Computed properties of Cd2Mg2STe3 (Amm2)

Cd2Mg2STe3 was derived from Cd2Zn2SSe3 (Amm2; itself made from CdZnSe2 by substitution) by replacing Zn by Mg, then replacing Se by Te.

How was it computed?
We optimised the atoms and lattice with plane-wave r2SCAN in our DFT code, keeping the symmetry. We then ran the hybrid HSE06 (VASP) on the result. For comparison we relaxed it with PBEsol (our DFT code).

Computing times, on virtual CPUs of a shared Intel Xeon server
Method | k-points | One run
r2SCAN (our DFT code) | 6×4×4 | 2.8 min on 1 CPU
PBEsol (our DFT code) | 6×4×4 | 94 s on 1 CPU
MGGAC (VASP) | 6×4×4 | not given
GLLB-SC (GPAW) | 6×4×4 | not given
HSE06 (VASP) | 3×2×2 | not given
M06-SX (VASP) | 3×2×2 | not given
One run is the wall time to compute the 8-atom cell from scratch, at fixed geometry with those k-points, plus any analysis of its bands, orbitals and charges, which differs between methods.

Spin-orbit coupling is left out of the properties listed below, though the crystal holds Te. The formation energy's elemental references include the S8 molecule.

Where are the atoms?
The crystal is orthorhombic (Amm2). Its primitive cell in extended XYZ format, in Å:
8
Lattice="4.465 0 0 0 4.4878 6.3096 0 -4.4878 6.3096" pbc="T T T"
S 0 0 4.797
Mg 2.232 0 0.043
Mg 2.232 0 6.053
Te 0 0 11.074
Te 2.232 -2.195 7.849
Te 2.232 2.195 7.849
Cd 0 2.099 3.25
Cd 0 -2.099 3.25

Cd has 1 S at 2.61 and 3 Te at 2.82 to 2.83 Å.

What does the calculation predict?
Band gap (eV): r2SCAN gives 1.54, HSE06 gives 1.89, PBEsol gives 1.01
Formation energy (eV/atom): r2SCAN gives −0.879, PBEsol gives −0.673
Volume per atom (Å³): r2SCAN gives 31.61, PBEsol gives 30.93
Mean static permittivity: r2SCAN gives 8.8
Bulk modulus (GPa): PBEsol gives 42
Harmonic-mean electron mass (m_e): r2SCAN gives 0.181, PBEsol gives 0.139

In r2SCAN the gap is direct; the valence edge is mainly Te p. Local-orbital rev-vdW-DF2 in the program CP2K has no result, as it failed a test of convergence.

What is known of its stability?
At 0 K, r2SCAN finds no imaginary vibration at the zone centre.